Relaxed structures: HfSi

Films of HfSi with (010) faces were cut to different thicknesses. Each has the bulk's composition, and bare surfaces. The in-plane lattice was held at the bulk's, and all atoms relaxed.

The (010) surface of HfSi (Pnma), 3.8 Å film, relaxed in PBEsol (VASP):
8
Lattice="5.201 0 0 0 6.826 0 0 0 14.8794" pbc="T T F"
Si 0.526 3.172 6.367
Si 2.075 6.585 6.367
Hf 3.202 2.205 6.682
Hf 4.6 5.618 6.682
Hf 0.601 1.208 8.197
Hf 1.999 4.621 8.197
Si 3.126 0.241 8.512
Si 4.675 3.654 8.512

The (010) surface of HfSi (Pnma), 5.6 Å film, relaxed in PBEsol (VASP):
12
Lattice="5.201 0 0 0 6.826 0 0 0 16.7588" pbc="T T F"
Si 0.565 3.138 6.395
Si 2.036 6.551 6.395
Hf 3.18 2.213 6.664
Hf 4.622 5.626 6.664
Si 3.292 0.264 8.379
Hf 0.618 1.193 8.379
Si 4.509 3.677 8.379
Hf 1.983 4.606 8.379
Hf 3.18 2.213 10.095
Hf 4.622 5.626 10.095
Si 0.565 3.138 10.364
Si 2.036 6.551 10.364

The (010) surface of HfSi (Pnma), 7.5 Å film, relaxed in PBEsol (VASP):
16
Lattice="5.201 0 0 0 6.826 0 0 0 18.6383" pbc="T T F"
Si 0.546 3.181 6.429
Si 2.054 6.594 6.429
Hf 3.187 2.243 6.678
Hf 4.615 5.656 6.678
Hf 0.638 1.215 8.332
Hf 1.962 4.628 8.332
Si 3.316 0.294 8.407
Si 4.485 3.707 8.407
Si 0.716 3.119 10.232
Si 1.885 6.532 10.232
Hf 3.239 2.198 10.306
Hf 4.563 5.611 10.306
Hf 0.586 1.17 11.96
Hf 2.014 4.583 11.96
Si 3.147 0.232 12.209
Si 4.655 3.645 12.209

The (010) surface of HfSi (Pnma), 9.4 Å film, relaxed in PBEsol (VASP):
20
Lattice="5.201 0 0 0 6.826 0 0 0 20.5177" pbc="T T F"
Si 0.574 3.151 6.429
Si 2.027 6.564 6.429
Hf 3.208 2.216 6.678
Hf 4.594 5.629 6.678
Hf 0.624 1.194 8.342
Hf 1.977 4.607 8.342
Si 3.304 0.279 8.405
Si 4.497 3.692 8.405
Hf 3.266 2.198 10.259
Si 0.74 3.106 10.259
Hf 4.536 5.611 10.259
Si 1.86 6.519 10.259
Si 3.304 0.279 12.113
Si 4.497 3.692 12.113
Hf 0.624 1.194 12.175
Hf 1.977 4.607 12.175
Hf 3.208 2.216 13.84
Hf 4.594 5.629 13.84
Si 0.574 3.151 14.089
Si 2.027 6.564 14.089
